MnCoNi2Al4 (P4/mmm)

This crystal was built from FeNiAl2 (P4/mmm) by replacing Fe by Mn, then replacing 50% of the Mn by Co in an ordered pattern.

Our DFT code relaxed the cell in PBEsol, with our DFT code's soft PAW datasets, plane waves to 420 eV, Gaussian smearing of 0.1 eV. That geometry also served for the hybrid HSE06 (our DFT code). A copy was also relaxed with the machine-learned potential MACE-MPA-0.

Computing times, on virtual CPUs of a shared AMD EPYC server
Method | k-points | One run
PBEsol (our DFT code) | 9×9×7 | 21 s on 1 CPU
r2SCAN (VASP) | 9×9×7 | not given
r2SCAN-L (VASP) | 9×9×7 | not given
HISS (our DFT code) | 7×7×6 | 36 s on 4 CPUs
HSE06 (our DFT code) | 7×7×6 | 33 s on 4 CPUs
RPA@PBEsol (VASP) | n/a | not given
MACE-MPA-0 | n/a | under 1 s on 1 CPU
PBEsol+DMFT (w2dynamics) | 12×12×8 | not given
One run is the wall time to compute the 8-atom cell from scratch, at fixed geometry with those k-points, plus any analysis of its bands, orbitals and charges, which differs between methods. The RPA's time for a cell covers about twenty starts of its program, on the primitive cell and several k-meshes, which count as one run. DMFT's k-points and times are for primitive cells, which can have fewer atoms, and one run covers its bands and all the iterations of its loop.

The properties listed below are for a state with no moment on Co, Mn or Ni. The formation energy's elemental references include antiferromagnetic fcc Mn. HSE06 tends to make a metal's bands too wide and its moments too large, so a GGA is often nearer to measurement. The density of states is a broadened average over interpolated bands, and can be 20% or more from the value at the Fermi level itself.

The crystal is tetragonal (P4/mmm). Its primitive cell in extended XYZ format, in Å:
8
Lattice="2.8727 -2.8727 0 2.8727 2.8727 0 0 0 5.6483" pbc="T T T"
Al 0 0 4.196
Al 2.873 0 4.196
Al 0 0 1.452
Al 2.873 0 1.452
Co 1.436 1.436 2.824
Mn 1.436 -1.436 2.824
Ni 1.436 1.436 0
Ni 1.436 -1.436 0

At 0 K, PBEsol finds no imaginary vibration at the zone centre. The RPA's numerical error is about 5 meV per atom in a crystal with a clear gap and 15 in one without (40 in a magnetic metal), or at times three times that, so it doesn't resolve smaller differences. Its formation energies count from magnetic elements whose own energies can be 0.1 to 0.2 eV per atom off. In RPA@PBEsol (VASP), at the PBEsol geometry and so with some strain energy, this crystal's formation energy from the elements is −0.451 eV/atom.

Formation energy (eV/atom): PBEsol gives −0.533, MACE-MPA-0 gives −0.530
Volume per atom (Å³): PBEsol gives 11.65, MACE-MPA-0 gives 12.08
Bulk modulus (GPa): PBEsol gives 180, MACE-MPA-0 gives 150
Density of states at E_F (states/eV per atom): PBEsol gives 0.64, HSE06 gives 0.28
Shear modulus (GPa): PBEsol gives 103, MACE-MPA-0 gives 80
Debye temperature from elasticity (K): PBEsol gives 602, MACE-MPA-0 gives 536

It has no band gap in PBEsol, and the states at the Fermi level are mainly Mn d and Co d. It has none in HISS or HSE06 either. Dynamical mean-field theory (PBEsol+DMFT in w2dynamics; U = 7.3 eV and J = 0.88 eV on Co d; U = 6 eV and J = 0.76 eV on Mn d; U = 8.5 eV and J = 0.93 eV on Ni d) describes the paramagnet at 600 K. Such results depend on U and J. The paramagnet is a Fermi liquid. It has a mass enhancement of 1.5 and unscreened d moments of up to 0.8 μB.